Hexagonal HfTiOS from first principles

HfTiOS was built from HfTiCS (P63mc) by replacing C by O.

The geometry is from r2SCAN (our DFT code, 500 eV cutoff) under symmetry constraints. Values from the hybrid HSE06 (our DFT code) and PBEsol (our DFT code) follow a separate relaxation.

Computing times, on virtual CPUs of a shared AMD EPYC server
Method | k-points | One run
r2SCAN (our DFT code) | 13×13×3 | 48 s on 1 CPU
PBEsol (our DFT code) | 13×13×3 | 23 s on 1 CPU
r2SCAN+SOC (our DFT code) | 13×13×3 | 94 s on 1 CPU
mBEEF (VASP) | 13×13×3 | not given
HSE06 (our DFT code) | 11×11×3 | 42 s on 6 CPUs
HSEsol+SOC (our DFT code) | 11×11×3 | 3.1 min on 16 CPUs
One run is the wall time to compute the 8-atom cell from scratch, at fixed geometry with those k-points, plus any analysis of its bands, orbitals and charges, which differs between methods.

A machine-learned potential finds that this structure, once disturbed, distorts and gains at least 83 meV per atom. The formation energy's elemental references include the S8 molecule. HSE06 tends to make a metal's bands too wide and its moments too large, so a GGA is often nearer to measurement. The density of states is a broadened average over interpolated bands, and can be 20% or more from the value at the Fermi level itself.

Property | Method and value
Formation energy (eV/atom) | r2SCAN gives −1.887, HSE06 gives −1.761, PBEsol gives −1.879
Volume per atom (Å³) | r2SCAN gives 13.14, HSE06 gives 12.99, PBEsol gives 12.81
Bulk modulus (GPa) | PBEsol gives 189
Density of states at E_F (states/eV per atom) | r2SCAN gives 0.44, HSE06 gives 0.31, PBEsol gives 0.45
Shear modulus (GPa) | PBEsol gives 90
Debye temperature from elasticity (K) | PBEsol gives 451

It has no band gap in r2SCAN, and the states at the Fermi level are mainly Ti d and Hf d. It has none in HSE06 or HSEsol+SOC either. The machine-learned potential MACE-MPA-0 disagrees on the shear modulus, giving 59 GPa.

At 0 K, PBEsol finds no imaginary vibration at the zone centre, though the machine-learned potential MACE-MPA-0 finds it unstable, with imaginary vibration in a supercell of 32 atoms (down to 127i cm⁻¹).

Hexagonal, P63mc (No. 186), with a = 3.127 Å, c = 12.410 Å
O 2a (0, 0, 0.3925)
S 2b (2/3, 1/3, 0.1584)
Ti 2b (1/3, 2/3, 0.2888)
Hf 2b (1/3, 2/3, 0.0115)